Relaxed structures: PbTiO3

The amount of In in PbTiO3 was varied, by putting it in place of one Pb atom in cells of 30 and 20 atoms. In each cell the atoms and the lattice relaxed.

In substituting for Pb in PbTiO3 (P4mm), 16.7% In, spin-polarized, relaxed in PBE (Quantum ESPRESSO):
30
Lattice="3.8323 3.8324 -4.764 3.8323 -3.8324 -4.764 -7.665 3.8324 -4.7643" pbc="T T T"
In -0.015 3.832 -13.297
Ti 1.926 1.907 -11.459
Ti -1.933 1.898 -11.435
Ti -1.933 5.767 -11.435
O -1.908 1.919 -9.696
O 1.918 1.937 -9.717
O -1.908 5.746 -9.696
Pb -0.017 0 -8.803
Pb 3.864 0 -8.8
Pb -3.84 3.832 -8.818
Pb 0.012 3.832 -8.802
O -1.935 0 -7.253
O 1.919 0 -7.209
O 5.762 0 -7.226
O -3.836 1.893 -7.236
O -0.004 1.912 -7.215
O 3.838 1.911 -7.215
O -1.933 3.832 -7.205
O 1.909 3.832 -7.227
O -3.836 5.772 -7.236
Ti 1.923 -1.915 -6.678
Ti -1.907 1.926 -6.695
Ti 1.923 1.915 -6.678
O -1.914 1.896 -4.953
O 1.908 -1.909 -4.938
O 1.908 1.909 -4.938
Pb -0.004 0 -4.034
O -3.836 1.92 -2.451
O 0.006 1.922 -2.451
O 1.938 0 -2.446

In substituting for Pb in PbTiO3 (P4mm), 25% In, spin-polarized, relaxed in PBE (Quantum ESPRESSO):
{"group": "I4mm", "cell": {"a": 7.659, "c": 9.536}, "sites": [["In", "2a", 0, 0, 0.1051], ["O", "8c", 0.2472, 0.2472, 0.4811], ["O", "8d", 0, 0.2476, 0.2398], ["O", "8d", 0, 0.2519, 0.743], ["Pb", "2a", 0, 0, 0.5754], ["Pb", "4b", 0, 0.5, 0.0743], ["Ti", "8c", 0.2483, 0.2483, 0.7988]]}
